Relaxed structures: Ba2CaSeO6

In Ba2CaSeO6, every Ca atom was replaced by Sr or Cd. Each began in the structure of Ba2CaSeO6, and the atoms and the lattice relaxed within its symmetry.

Ba2CaSeO6 (Fm-3m), relaxed in LDA (ABINIT):
{"group": "Fm-3m", "cell": {"a": 8.075}, "sites": [["Ba", "8c", 0.25, 0.25, 0.25], ["Ca", "4a", 0, 0, 0], ["O", "24e", 0, 0, 0.2766], ["Se", "4b", 0, 0, 0.5]]}

Ba2CaSeO6 (Fm-3m), relaxed in MS2 (VASP):
{"group": "Fm-3m", "cell": {"a": 8.213}, "sites": [["Ba", "8c", 0.25, 0.25, 0.25], ["Ca", "4a", 0, 0, 0], ["O", "24e", 0, 0, 0.278], ["Se", "4b", 0, 0, 0.5]]}

Ba2CaSeO6 (Fm-3m), relaxed in TM (VASP):
{"group": "Fm-3m", "cell": {"a": 8.21}, "sites": [["Ba", "8c", 0.25, 0.25, 0.25], ["Ca", "4a", 0, 0, 0], ["O", "24e", 0, 0, 0.2774], ["Se", "4b", 0, 0, 0.5]]}

Ba2CaSeO6 (Fm-3m), relaxed in AM05 (SIESTA):
{"group": "Fm-3m", "cell": {"a": 8.224}, "sites": [["Ba", "8c", 0.25, 0.25, 0.25], ["Ca", "4a", 0, 0, 0], ["O", "24e", 0, 0, 0.2738], ["Se", "4b", 0, 0, 0.5]]}

Ba2SrSeO6 (Fm-3m), relaxed in MS2 (VASP):
{"group": "Fm-3m", "cell": {"a": 8.384}, "sites": [["Ba", "8c", 0.25, 0.25, 0.25], ["O", "24e", 0, 0, 0.283], ["Se", "4b", 0, 0, 0.5], ["Sr", "4a", 0, 0, 0]]}

Ba2SrSeO6 (Fm-3m), relaxed in TM (VASP):
{"group": "Fm-3m", "cell": {"a": 8.384}, "sites": [["Ba", "8c", 0.25, 0.25, 0.25], ["O", "24e", 0, 0, 0.2827], ["Se", "4b", 0, 0, 0.5], ["Sr", "4a", 0, 0, 0]]}

Ba2SrSeO6 (Fm-3m), relaxed in AM05 (SIESTA):
{"group": "Fm-3m", "cell": {"a": 8.405}, "sites": [["Ba", "8c", 0.25, 0.25, 0.25], ["O", "24e", 0, 0, 0.2792], ["Se", "4b", 0, 0, 0.5], ["Sr", "4a", 0, 0, 0]]}

Ba2CdSeO6 (Fm-3m), relaxed in LDA (ABINIT):
{"group": "Fm-3m", "cell": {"a": 8.052}, "sites": [["Ba", "8c", 0.25, 0.25, 0.25], ["Cd", "4a", 0, 0, 0], ["O", "24e", 0, 0, 0.275], ["Se", "4b", 0, 0, 0.5]]}

Ba2CdSeO6 (Fm-3m), relaxed in MS2 (VASP):
{"group": "Fm-3m", "cell": {"a": 8.185}, "sites": [["Ba", "8c", 0.25, 0.25, 0.25], ["Cd", "4a", 0, 0, 0], ["O", "24e", 0, 0, 0.2762], ["Se", "4b", 0, 0, 0.5]]}

Ba2CdSeO6 (Fm-3m), relaxed in TM (VASP):
{"group": "Fm-3m", "cell": {"a": 8.186}, "sites": [["Ba", "8c", 0.25, 0.25, 0.25], ["Cd", "4a", 0, 0, 0], ["O", "24e", 0, 0, 0.2761], ["Se", "4b", 0, 0, 0.5]]}

Ba2CdSeO6 (Fm-3m), relaxed in AM05 (SIESTA):
{"group": "Fm-3m", "cell": {"a": 8.209}, "sites": [["Ba", "8c", 0.25, 0.25, 0.25], ["Cd", "4a", 0, 0, 0], ["O", "24e", 0, 0, 0.2718], ["Se", "4b", 0, 0, 0.5]]}

Ba2SrSeO6 (Fm-3m), held on the lattice of Ba2CaSeO6, relaxed in r2SCAN (VASP):
{"group": "Fm-3m", "cell": {"a": 8.213}, "sites": [["Ba", "8c", 0.25, 0.25, 0.25], ["O", "24e", 0, 0, 0.2821], ["Se", "4b", 0, 0, 0.5], ["Sr", "4a", 0, 0, 0]]}

Ba2SrSeO6 (Fm-3m), held on the lattice of Ba2CaSeO6, relaxed in PBEsol (VASP):
{"group": "Fm-3m", "cell": {"a": 8.167}, "sites": [["Ba", "8c", 0.25, 0.25, 0.25], ["O", "24e", 0, 0, 0.2804], ["Se", "4b", 0, 0, 0.5], ["Sr", "4a", 0, 0, 0]]}

Ba2SrSeO6 (Fm-3m), held on the lattice of Ba2CaSeO6, relaxed in LDA (ABINIT):
{"group": "Fm-3m", "cell": {"a": 8.076}, "sites": [["Ba", "8c", 0.25, 0.25, 0.25], ["O", "24e", 0, 0, 0.2804], ["Se", "4b", 0, 0, 0.5], ["Sr", "4a", 0, 0, 0]]}

Ba2SrSeO6 (Fm-3m), held on the lattice of Ba2CaSeO6, relaxed in MS2 (VASP):
{"group": "Fm-3m", "cell": {"a": 8.213}, "sites": [["Ba", "8c", 0.25, 0.25, 0.25], ["O", "24e", 0, 0, 0.2815], ["Se", "4b", 0, 0, 0.5], ["Sr", "4a", 0, 0, 0]]}

Ba2SrSeO6 (Fm-3m), held on the lattice of Ba2CaSeO6, relaxed in TM (VASP):
{"group": "Fm-3m", "cell": {"a": 8.21}, "sites": [["Ba", "8c", 0.25, 0.25, 0.25], ["O", "24e", 0, 0, 0.2811], ["Se", "4b", 0, 0, 0.5], ["Sr", "4a", 0, 0, 0]]}

Ba2SrSeO6 (Fm-3m), held on the lattice of Ba2CaSeO6, relaxed in HSE06 (VASP):
{"group": "Fm-3m", "cell": {"a": 8.191}, "sites": [["Ba", "8c", 0.25, 0.25, 0.25], ["O", "24e", 0, 0, 0.283], ["Se", "4b", 0, 0, 0.5], ["Sr", "4a", 0, 0, 0]]}

Ba2SrSeO6 (Fm-3m), held on the lattice of Ba2CaSeO6, relaxed in AM05 (SIESTA):
{"group": "Fm-3m", "cell": {"a": 8.225}, "sites": [["Ba", "8c", 0.25, 0.25, 0.25], ["O", "24e", 0, 0, 0.2778], ["Se", "4b", 0, 0, 0.5], ["Sr", "4a", 0, 0, 0]]}
